Trigonal CuInTe2 from first principles

CuInTe2 was modelled from CuSbSe2 (R-3m; itself made from SnSe by substitution) by replacing Se by Te, then replacing Sb by In.

The DFT code relaxed the cell in PBEsol, with the DFT code's soft PAW datasets, plane waves to 420 eV, Gaussian smearing of 0.1 eV. A copy was also relaxed with the machine-learned potential PET-OMat-S.

Computing times, on virtual CPUs of a shared Intel Xeon (Granite Rapids) server
Method | k-points | One run
PBEsol | 10×10×10 | 84 s on 1 CPU
r2SCAN+D3(BJ)-ATM+SOC | 10×10×10 | 4.6 min on 2 CPUs
PET-OMat-S | n/a | under 1 s on 1 CPU
One run is the wall time to compute the 4-atom cell from scratch, at fixed geometry with those k-points, plus any analysis of its bands, orbitals and charges, which differs between methods.

The density of states is a broadened average over interpolated bands, and can be 20% or more from the value at the Fermi level itself. The Fermi velocity is from interpolated bands, which at times puts it 10 to 20% too low.

Property | PBEsol | PET-OMat-S
Formation energy (eV/atom) | −0.119 | −0.131
Volume per atom (Å³) | 23.94 | 25.22
Bulk modulus (GPa) | n/a | 57
Density of states at E_F (states/eV per atom) | 0.59 | n/a
Highest phonon at Γ (cm⁻¹) | 134 | 128
Mean Fermi velocity (10⁵ m/s) | 6.7 | n/a

It has no band gap in PBEsol.

A sample of this composition has been made, with a cell that fits I-42d (quoted by Xiong et al., 2025).

At 0 K, PBEsol finds no imaginary vibration at the zone centre.

The crystal is trigonal (R-3m). Its primitive cell in extended XYZ format, in Å:
4
Lattice="-4.0494 0 0 2.0247 -3.5069 0 2.0247 1.169 6.7438" pbc="T T T"
Cu 0 0 0
Te 0 -2.338 1.438
Te 0 0 5.306
In 2.025 -1.169 3.372